Relaxed structures: Rh2In3

The outermost plane of In on both faces of a (0001) film of Rh2In3 was replaced by Al, Ga or Cd. The film has 10 atoms in its cell. They relaxed, at the in-plane lattice that an earlier step gave it.

A (0001) film of Rh2In3, about 11 Å thick, relaxed in PBEsol:
10
Lattice="4.4649 0 0 -2.2324 3.8667 0 0 0 22.332" pbc="T T F"
In 0 2.578 6.519
Rh 2.232 1.289 7.622
In 0 0 8.426
Rh 0 2.578 9.286
In 2.232 1.289 10.341
In 0 2.578 11.991
Rh 2.232 1.289 13.046
In 0 0 13.906
Rh 0 2.578 14.71
In 2.232 1.289 15.813

A (0001) film of Rh2In3, about 11 Å thick, relaxed in r2SCAN:
10
Lattice="4.4649 0 0 -2.2324 3.8667 0 0 0 22.332" pbc="T T F"
In 0 2.578 6.482
Rh 2.232 1.289 7.584
In 0 0 8.402
Rh 0 2.578 9.279
In 2.232 1.289 10.331
In 0 2.578 12.001
Rh 2.232 1.289 13.053
In 0 0 13.93
Rh 0 2.578 14.748
In 2.232 1.289 15.85

A (0001) film of Rh2In3, about 11 Å thick, with Al for the outermost In, relaxed in PBEsol:
10
Lattice="4.4649 0 0 -2.2324 3.8667 0 0 0 22.2941" pbc="T T F"
Al 0 2.578 6.813
Rh 2.232 1.289 7.562
In 0 0 8.343
Rh 0 2.578 9.252
In 2.232 1.289 10.307
In 0 2.578 11.987
Rh 2.232 1.289 13.042
In 0 0 13.951
Rh 0 2.578 14.732
Al 2.232 1.289 15.481

A (0001) film of Rh2In3, about 11 Å thick, with Al for the outermost In, relaxed in r2SCAN:
10
Lattice="4.4649 0 0 -2.2324 3.8667 0 0 0 22.2941" pbc="T T F"
Al 0 2.578 6.799
Rh 2.232 1.289 7.522
In 0 0 8.31
Rh 0 2.578 9.243
In 2.232 1.289 10.296
In 0 2.578 11.999
Rh 2.232 1.289 13.051
In 0 0 13.985
Rh 0 2.578 14.772
Al 2.232 1.289 15.495

A (0001) film of Rh2In3, about 11 Å thick, with Ga for the outermost In, relaxed in PBEsol:
10
Lattice="4.4649 0 0 -2.2324 3.8667 0 0 0 22.2941" pbc="T T F"
Ga 0 2.578 6.769
Rh 2.232 1.289 7.58
In 0 0 8.387
Rh 0 2.578 9.256
In 2.232 1.289 10.315
In 0 2.578 11.979
Rh 2.232 1.289 13.038
In 0 0 13.907
Rh 0 2.578 14.714
Ga 2.232 1.289 15.525

A (0001) film of Rh2In3, about 11 Å thick, with Ga for the outermost In, relaxed in r2SCAN:
10
Lattice="4.4649 0 0 -2.2324 3.8667 0 0 0 22.2941" pbc="T T F"
Ga 0 2.578 6.751
Rh 2.232 1.289 7.54
In 0 0 8.361
Rh 0 2.578 9.247
In 2.232 1.289 10.304
In 0 2.578 11.99
Rh 2.232 1.289 13.047
In 0 0 13.933
Rh 0 2.578 14.754
Ga 2.232 1.289 15.543

A (0001) film of Rh2In3, about 11 Å thick, with Cd for the outermost In, relaxed in PBEsol:
10
Lattice="4.4649 0 0 -2.2324 3.8667 0 0 0 22.2941" pbc="T T F"
Cd 0 2.578 6.499
Rh 2.232 1.289 7.695
In 0 0 8.362
Rh 0 2.578 9.238
In 2.232 1.289 10.364
In 0 2.578 11.93
Rh 2.232 1.289 13.056
In 0 0 13.932
Rh 0 2.578 14.6
Cd 2.232 1.289 15.795

A (0001) film of Rh2In3, about 11 Å thick, with Cd for the outermost In, relaxed in r2SCAN:
10
Lattice="4.4649 0 0 -2.2324 3.8667 0 0 0 22.2941" pbc="T T F"
Cd 0 2.578 6.45
Rh 2.232 1.289 7.651
In 0 0 8.343
Rh 0 2.578 9.232
In 2.232 1.289 10.35
In 0 2.578 11.944
Rh 2.232 1.289 13.062
In 0 0 13.951
Rh 0 2.578 14.643
Cd 2.232 1.289 15.844
